Crystal record: LuCr2Ga2 (I4/mmm)

This crystal was built from YCr2Si2 (I4/mmm) by replacing Si by Ga, then replacing Y by Lu.

We optimised the atoms and lattice with plane-wave PBEsol in VASP, keeping the symmetry. We then ran r2SCAN (VASP) on the result. For comparison we relaxed it with the machine-learned potential MACE-MPA-0.

Computing times, on virtual CPUs of a shared Intel Xeon server
Method | k-points | One run
PBEsol (VASP) | 10×10×10 | not given
MS1 (VASP) | 10×10×10 | not given
r2SCAN (VASP) | 10×10×10 | not given
MACE-MPA-0 | n/a | under 1 s on 1 CPU
PBEsol+DMFT (w2dynamics) | 12×12×12 | 5.1 min on 8 CPUs
One run is the wall time to compute the 5-atom cell from scratch, at fixed geometry with those k-points, plus any analysis of its bands, orbitals and charges, which differs between methods. DMFT's k-points and times are for primitive cells, which can have fewer atoms, and one run covers its bands and all the iterations of its loop.

A machine-learned potential finds that this structure, once disturbed, distorts and gains at least 11 meV per atom. The density of states is a broadened average over interpolated bands, and can be 20% or more from the value at the Fermi level itself. Bulk LuCr2Ga2 was computed with one antiparallel order, which can lower its symmetry. At its relaxed geometry under PBEsol, the parallel order ends about 65 meV per magnetic atom higher, and no other order was tried.

The crystal is tetragonal, I4/mmm (No. 139), with a = 3.717 Å, c = 11.659 Å. Its sites are Ga 4e (0, 0, 0.3948); Cr 4d (0, 1/2, 1/4); Lu 2a (0, 0, 0).

Method | Formation energy (eV/atom) | Volume per atom (Å³) | Density of states at E_F (states/eV per atom)
PBEsol | −0.139 | 16.10 | 0.58
MACE-MPA-0 | −0.067 | 16.86 | n/a
r2SCAN | n/a | n/a | 0.49

It has no band gap in PBEsol, and the states at the Fermi level are mainly Cr d. Dynamical mean-field theory (PBEsol+DMFT in w2dynamics; U = 4.5 eV and J = 0.7 eV on Cr d; no 4f states) describes the paramagnet at 600 K. Such results depend on U and J. The paramagnet is a Fermi liquid. It has a mass enhancement of 1.6 and unscreened d moments of up to 0.7 μB.

At 0 K, MACE-MPA-0 finds it unstable, with imaginary vibration at the zone centre (down to 92i cm⁻¹).